Computed properties of ZrV5Ir2 (P-4m2)

ZrV5Ir2 was modelled from TiNb5Ir2 (P-4m2) by replacing Ti by Zr, then replacing Nb by V.

How was it computed?
r2SCAN: meta-GGA DFT (VASP), gave the structure
PBEsol: plane-wave DFT (Quantum ESPRESSO), relaxed for itself
PET-MAD-S 1.6: machine-learned potential, relaxed for itself
AM05: plane-wave DFT (VASP), at the r2SCAN geometry

Computing times, on virtual CPUs of a shared Intel Xeon server
Method | k-points | One run
r2SCAN (VASP) | 8×8×8 | not given
PBEsol (Quantum ESPRESSO) | 8×8×8 | 2.5 min on 8 CPUs
AM05 (VASP) | 8×8×8 | not given
MS1 (VASP) | 8×8×8 | not given
MS2 (VASP) | 8×8×8 | not given
PET-MAD-S 1.6 | n/a | under 1 s on 1 CPU
One run is the wall time to compute the 8-atom cell from scratch, at fixed geometry with those k-points, plus any analysis of its bands, orbitals and charges, which differs between methods.

The density of states is a broadened average over interpolated bands, and can be 20% or more from the value at the Fermi level itself.

Where are the atoms?
The crystal is tetragonal (P-4m2). Its primitive cell in extended XYZ format, in Å:
8
Lattice="4.8681 0 0 0 4.8681 0 0 0 4.9018" pbc="T T T"
Zr 0 0 0
V 0 0 2.451
V 2.434 1.241 1.239
V 1.241 2.434 3.662
V 2.434 3.627 1.239
V 3.627 2.434 3.662
Ir 2.434 0 3.62
Ir 0 2.434 1.281

What does the calculation predict?
Property | Method and value
Formation energy (eV/atom) | r2SCAN gives −0.457, PBEsol gives −0.398, PET-MAD-S 1.6 gives −0.434
Volume per atom (Å³) | r2SCAN gives 14.52, PBEsol gives 14.20, PET-MAD-S 1.6 gives 14.63
Bulk modulus (GPa) | PET-MAD-S 1.6 gives 189
Density of states within 0.4 eV of E_F (states/eV per atom) | r2SCAN gives 0.75, PBEsol gives 0.84, AM05 gives 0.87

It has no band gap in r2SCAN, and the states at the Fermi level are mainly V d. The hybrid HSE06 in the program VASP has no result, as it failed a test of convergence. The hybrid HSE12s in the program VASP has no result, as it failed a test of convergence.

What is known of its stability?
At 0 K, PET-MAD-S 1.6 finds no imaginary vibration in a supercell of 64 atoms.